Computed properties of Ag4SiCS6 (Pm)

This crystal was modelled from Ag2CO3 (P21/m) by replacing 50% of the C by Si in an ordered pattern, then replacing O by S.

How was it computed?
We optimised the atoms and lattice with plane-wave r2SCAN in VASP, keeping the symmetry. We then ran the hybrid HSE06 (VASP) on the result. For comparison we relaxed it with PBEsol (VASP).

Computing times, on virtual CPUs of a shared Intel Xeon server
Method | k-points | One run
r2SCAN (VASP) | 9×3×5 | 4.3 min on 4 CPUs
PBEsol (VASP) | 9×3×5 | 3.7 min on 2 CPUs
OFR2 (VASP) | 9×3×5 | 3.1 min on 4 CPUs
HSE06 (VASP) | 5×2×3 | 18 min on 16 CPUs
One run is the wall time to compute the 12-atom cell from scratch, at fixed geometry with those k-points, plus any analysis of its bands, orbitals and charges, which differs between methods.

The formation energy's elemental references include diamond-cubic C and the S8 molecule. Optical values are for the mean permittivity over polarisations, from direct transitions, broadened by 0.1 eV or more, and lack excitons, local fields and phonons. They have a k-mesh of their own (12×4×8), which can leave them a few per cent off. For HSE06 they come from the transitions of r2SCAN, all moved by the difference between the direct gaps, which can jump by a few tenths of an eV where that gap changes its k-point or its bands. The onset of absorption is not the band gap. In tests on known crystals, it was typically 23% too low in PBEsol and 8% too low in r2SCAN, but 9% too high with the hybrid HSE06.

What does the calculation predict?
Property | Method and value
Band gap (eV) | r2SCAN gives 0.59, HSE06 gives 1.19, PBEsol gives 0.20
Formation energy (eV/atom) | r2SCAN gives −0.141, PBEsol gives −0.059
Volume per atom (Å³) | r2SCAN gives 20.36, PBEsol gives 19.59
Onset of strong absorption (10 per μm), in eV | r2SCAN gives 2.33, HSE06 gives 2.91, PBEsol gives 1.70

In r2SCAN the gap is direct; the valence edge is mainly S p and Ag d. The machine-learned potential MACE-MPA-0 has no result, as it relaxes the crystal to another structure.

Where are the atoms?
{"space_group": "Pm (No. 6)", "abc_angstrom": [3.635, 11.76, 5.716], "angles": [90, 91.4, 90], "sites": [["Si", "1b", 0.7112, 0.5, 0.7752], ["C", "1a", 0.1537, 0, 0.2487], ["S", "1b", 0.2114, 0.5, 0.0194], ["S", "1a", 0.9348, 0, 0.9827], ["S", "2c", 0.2702, 0.1226, 0.3906], ["S", "2c", 0.7007, 0.3527, 0.5828], ["Ag", "2c", 0.1837, 0.3089, 0.2093], ["Ag", "2c", 0.8398, 0.1831, 0.8043]]}